Relaxed structures: Sb2SeTe2

In Sb2SeTe2, one Sb atom in 14 was replaced by Si or Ti. All runs used one cell of 35 atoms, in which the atoms and the lattice relaxed.

Sb2SeTe2 (R-3m), relaxed in rVV10 (our DFT code):
{"group": "R-3m", "cell": {"a": 4.302, "c": 30.25}, "sites": [["Sb", "6c", 0, 0, 0.3936], ["Se", "3a", 0, 0, 0], ["Te", "6c", 0, 0, 0.2153]]}

Sb2SeTe2 (R-3m), relaxed in r2SCAN+D3(BJ) (VASP):
{"group": "R-3m", "cell": {"a": 4.199, "c": 30.508}, "sites": [["Sb", "6c", 0, 0, 0.3917], ["Se", "3a", 0, 0, 0], ["Te", "6c", 0, 0, 0.2183]]}

Si substituting for Sb in Sb2SeTe2 (R-3m), 1 in 14, relaxed in rVV10 (our DFT code):
{"group": "R3", "cell": {"a": 11.287, "c": 30.349}, "sites": [["Sb", "3a", 0, 0, 0.1082], ["Sb", "9b", 0.0443, 0.2383, 0.7738], ["Sb", "9b", 0.0489, 0.2408, 0.9871], ["Sb", "9b", 0.1422, 0.7134, 0.1075], ["Sb", "9b", 0.1439, 0.7185, 0.3208], ["Se", "3a", 0, 0, 0.714], ["Se", "9b", 0.0469, 0.2331, 0.3802], ["Se", "9b", 0.1435, 0.7162, 0.7143], ["Si", "3a", 0, 0, 0.318], ["Te", "3a", 0, 0, 0.4992], ["Te", "3a", 0, 0, 0.929], ["Te", "9b", 0.0481, 0.2391, 0.1658], ["Te", "9b", 0.0499, 0.2392, 0.5959], ["Te", "9b", 0.1408, 0.7114, 0.4993], ["Te", "9b", 0.1565, 0.7109, 0.9325]]}

Si substituting for Sb in Sb2SeTe2 (R-3m), 1 in 14, relaxed in r2SCAN+D3(BJ) (VASP):
{"group": "R3", "cell": {"a": 11.024, "c": 30.524}, "sites": [["Sb", "3a", 0, 0, 0.8212], ["Sb", "9b", 0.0433, 0.2383, 0.4866], ["Sb", "9b", 0.0479, 0.2398, 0.7037], ["Sb", "9b", 0.142, 0.7127, 0.8202], ["Sb", "9b", 0.1449, 0.7199, 0.037], ["Se", "3a", 0, 0, 0.428], ["Se", "9b", 0.0478, 0.237, 0.0956], ["Se", "9b", 0.1448, 0.7162, 0.4283], ["Si", "3a", 0, 0, 0.0296], ["Te", "3a", 0, 0, 0.2105], ["Te", "3a", 0, 0, 0.6467], ["Te", "9b", 0.0488, 0.2395, 0.8776], ["Te", "9b", 0.0509, 0.2394, 0.3132], ["Te", "9b", 0.1415, 0.7139, 0.2109], ["Te", "9b", 0.1545, 0.7111, 0.6482]]}

Ti substituting for Sb in Sb2SeTe2 (R-3m), 1 in 14, spin-polarized, relaxed in rVV10 (our DFT code):
{"group": "R3", "cell": {"a": 11.356, "c": 30.149}, "sites": [["Sb", "3a", 0, 0, 0.7495], ["Sb", "9b", 0.0467, 0.806, 0.2043], ["Sb", "9b", 0.0506, 0.8117, 0.416], ["Sb", "9b", 0.1432, 0.4252, 0.5376], ["Sb", "9b", 0.1483, 0.4295, 0.7496], ["Se", "3a", 0, 0, 0.1421], ["Se", "9b", 0.0479, 0.8084, 0.8094], ["Se", "9b", 0.1621, 0.4531, 0.1476], ["Te", "3a", 0, 0, 0.3573], ["Te", "3a", 0, 0, 0.9275], ["Te", "9b", 0.0433, 0.8249, 0.5893], ["Te", "9b", 0.0447, 0.8083, 0.0255], ["Te", "9b", 0.1426, 0.4287, 0.3581], ["Te", "9b", 0.1431, 0.4273, 0.928], ["Ti", "3a", 0, 0, 0.5275]]}

Ti substituting for Sb in Sb2SeTe2 (R-3m), 1 in 14, spin-polarized, relaxed in r2SCAN+D3(BJ) (VASP):
{"group": "R3", "cell": {"a": 11.104, "c": 30.192}, "sites": [["Sb", "3a", 0, 0, 0.1795], ["Sb", "9b", 0.0466, 0.806, 0.6309], ["Sb", "9b", 0.0504, 0.8124, 0.8464], ["Sb", "9b", 0.143, 0.425, 0.9643], ["Sb", "9b", 0.1485, 0.4292, 0.1797], ["Se", "3a", 0, 0, 0.5706], ["Se", "9b", 0.0471, 0.8081, 0.2379], ["Se", "9b", 0.1621, 0.4526, 0.5759], ["Te", "3a", 0, 0, 0.3533], ["Te", "3a", 0, 0, 0.7884], ["Te", "9b", 0.0439, 0.8227, 0.0159], ["Te", "9b", 0.0448, 0.8084, 0.4566], ["Te", "9b", 0.1427, 0.4287, 0.7891], ["Te", "9b", 0.1431, 0.4278, 0.3539], ["Ti", "3a", 0, 0, 0.9565]]}
